Crystal record: AuSnBi (Fddd)

The starting structure is a calculated one from the Alexandria database (agm001023255).

Structure relaxed by PBEsol in the program VASP. Also run on that structure: TASK (VASP). Relaxed separately: the machine-learned potential PET-OMat-S.

Computing times, on virtual CPUs of a shared Intel Xeon server
Method | k-points | One run
PBEsol (VASP) | 6×6×6 | 3.3 min on 4 CPUs
r2SCAN (VASP) | 6×6×6 | 2.1 min on 12 CPUs
TASK (VASP) | 6×6×6 | 9.4 min on 12 CPUs
PET-OMat-S | n/a | under 1 s on 1 CPU
One run is the wall time to compute the 12-atom cell from scratch, at fixed geometry with those k-points, plus any analysis of its bands, orbitals and charges, which differs between methods.

A machine-learned potential finds that this structure, once disturbed, distorts and gains at least 7 meV per atom. TASK is a meta-GGA for band gaps, whose exchange depends strongly on the kinetic energy density, with LDA correlation. The density of states is a broadened average over interpolated bands, and can be 20% or more from the value at the Fermi level itself. The k-mesh alone can make changes of about 3% in the density of states, so its trend here is hardly resolved.

The crystal is orthorhombic (Fddd). Its primitive cell in fractional coordinates:
a, b, c = 5.586, 5.586, 11.072 Å; α, β, γ = 97.66°, 82.34°, 61.87°
Sn 0.3289 0.1711 0.3423
Sn 0.9211 0.0789 0.1577
Sn 0.1711 0.3289 0.6577
Sn 0.0789 0.9211 0.8423
Au 0.8686 0.6314 0.2627
Au 0.3814 0.6186 0.2373
Au 0.6314 0.8686 0.7373
Au 0.6186 0.3814 0.7627
Bi 0.9258 0.9258 0.5
Bi 0.3242 0.3242 0
Bi 0.5742 0.5742 0.5
Bi 0.6758 0.6758 0

Formation energy (eV/atom): PBEsol gives −0.060, PET-OMat-S gives −0.033
Volume per atom (Å³): PBEsol gives 24.52, PET-OMat-S gives 25.95
Density of states within 0.4 eV of E_F (states/eV per atom): PBEsol gives 0.41, TASK gives 0.36

It has no band gap in PBEsol.

At 0 K, PET-OMat-S finds it unstable, with imaginary vibration at the zone centre (down to 33i cm⁻¹).